Relaxed structures: Ge3Si5

In Ge3Si5, one Ge atom in 12 (site 3 of 3) was replaced by Al or P. All runs used one cell of 32 atoms, in which the atoms and the lattice relaxed.

Ge3Si5 (P3m1), relaxed in PBEsol (VASP):
{"group": "P3m1", "cell": {"a": 3.886, "c": 12.807}, "sites": [["Ge", "1c", "2/3", "1/3", 0.0323], ["Ge", "1c", "2/3", "1/3", 0.5286], ["Ge", "1c", "2/3", "1/3", 0.7206], ["Si", "1a", 0, 0, 0.2804], ["Si", "1a", 0, 0, 0.4651], ["Si", "1a", 0, 0, 0.784], ["Si", "1a", 0, 0, 0.9683], ["Si", "1c", "2/3", "1/3", 0.2206]]}

Al substituting for Ge (site 3 of 3) in Ge3Si5 (P3m1), 1 in 12, relaxed in PBEsol (VASP):
{"group": "P3m1", "cell": {"a": 7.764, "c": 12.874}, "sites": [["Al", "1a", 0, 0, 0.2826], ["Ge", "1a", 0, 0, 0.4722], ["Ge", "1a", 0, 0, 0.9675], ["Ge", "3d", 0.0016, 0.5008, 0.4709], ["Ge", "3d", 0.0026, 0.5013, 0.2796], ["Ge", "3d", 0.5007, 0.0015, 0.9664], ["Si", "1a", 0, 0, 0.78], ["Si", "1c", "2/3", "1/3", 0.0336], ["Si", "1c", "2/3", "1/3", 0.2169], ["Si", "1c", "2/3", "1/3", 0.5334], ["Si", "1c", "2/3", "1/3", 0.7175], ["Si", "3d", 0.166, 0.332, 0.5369], ["Si", "3d", 0.1672, 0.3344, 0.7202], ["Si", "3d", 0.1673, 0.3347, 0.2134], ["Si", "3d", 0.1678, 0.3357, 0.0318], ["Si", "3d", 0.5006, 0.0013, 0.7795]]}

P substituting for Ge (site 3 of 3) in Ge3Si5 (P3m1), 1 in 12, relaxed in PBEsol (VASP):
{"group": "P3m1", "cell": {"a": 7.766, "c": 12.723}, "sites": [["Ge", "1a", 0, 0, 0.4676], ["Ge", "1a", 0, 0, 0.9682], ["Ge", "3d", 0.0012, 0.5006, 0.969], ["Ge", "3d", 0.501, 0.0019, 0.4719], ["Ge", "3d", 0.5015, 0.0029, 0.28], ["P", "1a", 0, 0, 0.2767], ["Si", "1a", 0, 0, 0.7793], ["Si", "1c", "2/3", "1/3", 0.03], ["Si", "1c", "2/3", "1/3", 0.2141], ["Si", "1c", "2/3", "1/3", 0.5369], ["Si", "1c", "2/3", "1/3", 0.7222], ["Si", "3d", 0.0011, 0.5005, 0.7792], ["Si", "3d", 0.1652, 0.3304, 0.2175], ["Si", "3d", 0.1659, 0.3317, 0.0327], ["Si", "3d", 0.1661, 0.3323, 0.7189], ["Si", "3d", 0.1671, 0.3342, 0.5326]]}
